Relaxed structures: CSi5

In CSi5, one C atom in 6 was replaced by P or As. All runs used one cell of 36 atoms, in which the atoms and the lattice relaxed.

P substituting for C in CSi5 (C2/m), 1 in 6, relaxed in PBE:
36
Lattice="1.1676 -5.4889 5.9669 1.1676 5.4889 5.9669 -8.2152 0 5.7671" pbc="T T T"
C -0.965 0 2.1
C -0.994 0 3.746
Si -5.463 0 4.506
Si -1.895 -1.5 4.616
Si -1.895 1.5 4.616
Si 0.813 0 4.735
Si -5.004 0 6.892
Si -1.882 -1.68 6.956
Si -1.882 1.68 6.956
Si 1.108 -4.006 7.151
Si 1.108 4.006 7.151
Si -2.929 -3.644 7.708
Si -6.092 -1.899 7.653
Si 0.278 -1.886 7.744
Si -6.092 1.899 7.653
Si 0.278 1.886 7.744
Si -2.929 3.644 7.708
P -2.957 0 8.046
Si -2.967 -3.595 10.017
Si -6.09 -1.857 9.956
Si 0.177 -1.871 10.046
C -2.915 0 9.987
Si -6.09 1.857 9.956
Si 0.177 1.871 10.046
Si -2.967 3.595 10.017
Si -6.988 -3.992 10.533
Si -6.988 3.992 10.533
Si -3.89 -1.515 10.71
Si -1.06 0 10.735
Si -3.89 1.515 10.71
Si -6.685 0 12.931
Si -3.997 -1.494 13.053
Si -0.446 0 13.138
Si -3.997 1.494 13.053
C -4.894 0 13.94
C -4.935 0 15.574

As substituting for C in CSi5 (C2/m), 1 in 6, relaxed in PBE:
36
Lattice="1.1596 -5.4944 6.003 1.1596 5.4944 6.003 -8.2569 0 5.8217" pbc="T T T"
C -0.98 0 2.106
C -0.995 0 3.759
Si -5.491 0 4.512
Si -1.894 -1.512 4.619
Si -1.894 1.512 4.619
Si 0.814 0 4.763
Si -5.137 0 6.883
Si -1.879 -1.729 6.951
Si -1.879 1.729 6.951
Si 1.085 -4.004 7.192
Si 1.085 4.004 7.192
Si -6.156 -1.896 7.731
Si -6.156 1.896 7.731
Si -2.963 -3.648 7.764
Si 0.261 -1.884 7.785
Si 0.261 1.884 7.785
Si -2.963 3.648 7.764
As -3.015 0 8.08
Si -6.114 -1.845 10.037
Si -6.114 1.845 10.037
Si -2.987 -3.593 10.081
Si 0.169 -1.864 10.092
Si 0.169 1.864 10.092
Si -2.987 3.593 10.081
C -2.916 0 10.223
Si -7.024 -3.988 10.611
Si -7.024 3.988 10.611
Si -3.915 -1.525 10.833
Si -1.059 0 10.845
Si -3.915 1.525 10.833
Si -6.741 0 13.023
Si -4.056 -1.511 13.171
Si -0.484 0 13.244
Si -4.056 1.511 13.171
C -4.949 0 14.045
C -4.983 0 15.683
